AuNi5 (C2/m)

This crystal was built from RhNi5 (C2/m) by replacing Rh by Au.

Method
Structure relaxed by PBEsol in the program VASP. Also run on that structure: r2SCAN (VASP) and SCAN+rVV10 (VASP). Relaxed separately: the machine-learned potential MACE-MPA-0.

Computing times, on virtual CPUs of a shared Intel Xeon server
Method | k-points | One run
PBEsol (VASP) | 14×7×14 | not given
r2SCAN (VASP) | 14×7×14 | not given
SCAN+rVV10 (VASP) | 14×7×14 | not given
MACE-MPA-0 | n/a | under 1 s on 1 CPU
PBEsol+DMFT (w2dynamics) | 14×8×14 | 11 min on 16 CPUs
One run is the wall time to compute the 6-atom cell from scratch, at fixed geometry with those k-points, plus any analysis of its bands, orbitals and charges, which differs between methods. DMFT's k-points and times are for primitive cells, which can have fewer atoms, and one run covers its bands and all the iterations of its loop.

SCAN+rVV10 is the meta-GGA SCAN with nonlocal correlation for dispersion forces. The density of states is a broadened average over interpolated bands, and can be 20% or more from the value at the Fermi level itself. Bulk AuNi5 was computed with parallel spins. At its relaxed geometry under PBEsol, one antiparallel start ends about 40 meV per magnetic atom higher, and no other order was tried.

Structure
data_AuNi5
_symmetry_space_group_name_H-M 'C2/m'
_symmetry_Int_Tables_number 12
_cell_length_a 10.709
_cell_length_b 2.601
_cell_length_c 5.138
_cell_angle_alpha 90
_cell_angle_beta 103.7
_cell_angle_gamma 90
loop_
_atom_site_label
_atom_site_fract_x
_atom_site_fract_y
_atom_site_fract_z
Ni1 0 0 0
Ni2 0.3244 0 0.6744
Ni3 0.3286 0 0.1505
Au1 0 0 0.5

Properties
Property | Method and value
Formation energy (eV/atom) | PBEsol gives 0.093, MACE-MPA-0 gives 0.098
Spin moment per atom (μB) | PBEsol gives 0.49, r2SCAN gives 0.59, SCAN+rVV10 gives 0.66
Volume per atom (Å³) | PBEsol gives 11.59, MACE-MPA-0 gives 12.17
Bulk modulus (GPa) | MACE-MPA-0 gives 182
Density of states at E_F (states/eV per atom) | PBEsol gives 1.74, r2SCAN gives 1.07, SCAN+rVV10 gives 0.61

It has no band gap in PBEsol, and the states at the Fermi level are mainly Ni d. Dynamical mean-field theory (PBEsol+DMFT in w2dynamics; U = 8.5 eV and J = 0.93 eV on Ni d) describes the paramagnet at 600 K. Such results depend on U and J. The paramagnet is a Fermi liquid. It has a mass enhancement of 2.5 and no large unscreened d moment.

Stability
At 0 K, MACE-MPA-0 finds no imaginary vibration in a supercell of 48 atoms. In PBEsol it is unstable against its elements.